Relaxed structures: ZnPbTi4N2

One point defect at a time was put into ZnPbTi4N2: N vacancy; Ti vacancy (site 1 of 2). The perfect cell has 32 atoms. Its lattice was held, and the atoms relaxed.

A neutral N vacancy in ZnPbTi4N2 (P-6m2), 32-atom cell, relaxed in r2SCAN+rVV10:
{"group": "P3m1", "cell": {"a": 6.177, "c": 13.463}, "sites": [["N", "1a", 0, 0, 0.2405], ["N", "3d", 0, 0.5, 0.24], ["N", "3d", 0.5008, 0.0016, 0.7595], ["Pb", "1c", "2/3", "1/3", 0.5021], ["Pb", "3d", 0.1669, 0.3337, 0.4996], ["Ti", "1b", "1/3", "2/3", 0.3215], ["Ti", "1b", "1/3", "2/3", 0.679], ["Ti", "1c", "2/3", "1/3", 0.1598], ["Ti", "1c", "2/3", "1/3", 0.8386], ["Ti", "3d", 0.1664, 0.3328, 0.1601], ["Ti", "3d", 0.1718, 0.3436, 0.8404], ["Ti", "3d", 0.3344, 0.1672, 0.6776], ["Ti", "3d", 0.3344, 0.1672, 0.3226], ["Zn", "1b", "1/3", "2/3", 0.9997], ["Zn", "3d", 0.3294, 0.1647, 0.9998]]}

A neutral N vacancy in ZnPbTi4N2 (P-6m2), 32-atom cell, relaxed in rVV10:
{"group": "P3m1", "cell": {"a": 6.279, "c": 13.591}, "sites": [["N", "1a", 0, 0, 0.2401], ["N", "3d", 0.5, 0, 0.2394], ["N", "3d", 0.5008, 0.0016, 0.76], ["Pb", "1c", "2/3", "1/3", 0.5023], ["Pb", "3d", 0.1668, 0.3336, 0.4996], ["Ti", "1b", "1/3", "2/3", 0.3198], ["Ti", "1b", "1/3", "2/3", 0.6803], ["Ti", "1c", "2/3", "1/3", 0.1596], ["Ti", "1c", "2/3", "1/3", 0.8386], ["Ti", "3d", 0.1663, 0.3325, 0.1603], ["Ti", "3d", 0.1716, 0.3432, 0.8406], ["Ti", "3d", 0.3329, 0.1664, 0.6792], ["Ti", "3d", 0.3344, 0.1672, 0.3209], ["Zn", "1b", "1/3", "2/3", 0], ["Zn", "3d", 0.3297, 0.1649, 0.9998]]}

A neutral Ti vacancy (site 1 of 2) in ZnPbTi4N2 (P-6m2), 32-atom cell, relaxed in r2SCAN+rVV10:
{"group": "P3m1", "cell": {"a": 6.177, "c": 13.463}, "sites": [["N", "1c", "2/3", "1/3", 0.2417], ["N", "1c", "2/3", "1/3", 0.7628], ["N", "3d", 0.1594, 0.3188, 0.7556], ["N", "3d", 0.1664, 0.3328, 0.2404], ["Pb", "1b", "1/3", "2/3", 0.5016], ["Pb", "3d", 0.3351, 0.1675, 0.5006], ["Ti", "1a", 0, 0, 0.3222], ["Ti", "1a", 0, 0, 0.6713], ["Ti", "1b", "1/3", "2/3", 0.1605], ["Ti", "3d", 0.0007, 0.5004, 0.3229], ["Ti", "3d", 0.0085, 0.5042, 0.6835], ["Ti", "3d", 0.3268, 0.1634, 0.8376], ["Ti", "3d", 0.3329, 0.1664, 0.1599], ["Zn", "1a", 0, 0, 0.999], ["Zn", "3d", 0.5025, 0.0051, 0.9999]]}

A neutral Ti vacancy (site 1 of 2) in ZnPbTi4N2 (P-6m2), 32-atom cell, relaxed in rVV10:
{"group": "P3m1", "cell": {"a": 6.279, "c": 13.591}, "sites": [["N", "1c", "2/3", "1/3", 0.2407], ["N", "1c", "2/3", "1/3", 0.7639], ["N", "3d", 0.1597, 0.3193, 0.7564], ["N", "3d", 0.1665, 0.333, 0.2397], ["Pb", "1b", "1/3", "2/3", 0.5016], ["Pb", "3d", 0.335, 0.1675, 0.5005], ["Ti", "1a", 0, 0, 0.3204], ["Ti", "1a", 0, 0, 0.6724], ["Ti", "1b", "1/3", "2/3", 0.1606], ["Ti", "3d", 0.0002, 0.5001, 0.3212], ["Ti", "3d", 0.0086, 0.5043, 0.6855], ["Ti", "3d", 0.3257, 0.1628, 0.8377], ["Ti", "3d", 0.3325, 0.1663, 0.1597], ["Zn", "1a", 0, 0, 0.999], ["Zn", "3d", 0.5015, 0.0029, 0.9998]]}
